Relaxed structures: MgZn3O4

One point defect at a time was put into MgZn3O4: O vacancy (site 2 of 4); O vacancy (site 3 of 4). The perfect cell has 32 atoms. Its lattice was held, and the atoms relaxed.

A neutral O vacancy (site 2 of 4) in MgZn3O4 (P3m1), 32-atom cell, relaxed in PBEsol (Quantum ESPRESSO):
{"group": "P3m1", "cell": {"a": 6.496, "c": 10.351}, "sites": [["Mg", "1a", 0, 0, 0.9919], ["Mg", "3d", 0.5001, 0.0003, 0.0004], ["O", "1a", 0, 0, 0.6944], ["O", "1c", "2/3", "1/3", 0.4416], ["O", "1c", "2/3", "1/3", 0.9427], ["O", "3d", 0.0001, 0.5, 0.6905], ["O", "3d", 0.0037, 0.5018, 0.1921], ["O", "3d", 0.1654, 0.3309, 0.4395], ["O", "3d", 0.1668, 0.3337, 0.9432], ["Zn", "1a", 0, 0, 0.5022], ["Zn", "1c", "2/3", "1/3", 0.25], ["Zn", "1c", "2/3", "1/3", 0.7507], ["Zn", "3d", 0.0012, 0.5006, 0.4971], ["Zn", "3d", 0.153, 0.3061, 0.2469], ["Zn", "3d", 0.1678, 0.3356, 0.7504]]}

A neutral O vacancy (site 3 of 4) in MgZn3O4 (P3m1), 32-atom cell, relaxed in PBEsol (Quantum ESPRESSO):
{"group": "P3m1", "cell": {"a": 6.496, "c": 10.351}, "sites": [["Mg", "1b", "1/3", "2/3", 0.9979], ["Mg", "3d", 0.3353, 0.1677, 0.9928], ["O", "1a", 0, 0, 0.4381], ["O", "1b", "1/3", "2/3", 0.1895], ["O", "1b", "1/3", "2/3", 0.6891], ["O", "3d", 0.0013, 0.5006, 0.9408], ["O", "3d", 0.3265, 0.1632, 0.6947], ["O", "3d", 0.3325, 0.1662, 0.1842], ["O", "3d", 0.5012, 0.0024, 0.4406], ["Zn", "1a", 0, 0, 0.2481], ["Zn", "1a", 0, 0, 0.7794], ["Zn", "1b", "1/3", "2/3", 0.4972], ["Zn", "3d", 0.0007, 0.5003, 0.7482], ["Zn", "3d", 0.33, 0.165, 0.5032], ["Zn", "3d", 0.5007, 0.0015, 0.2493]]}
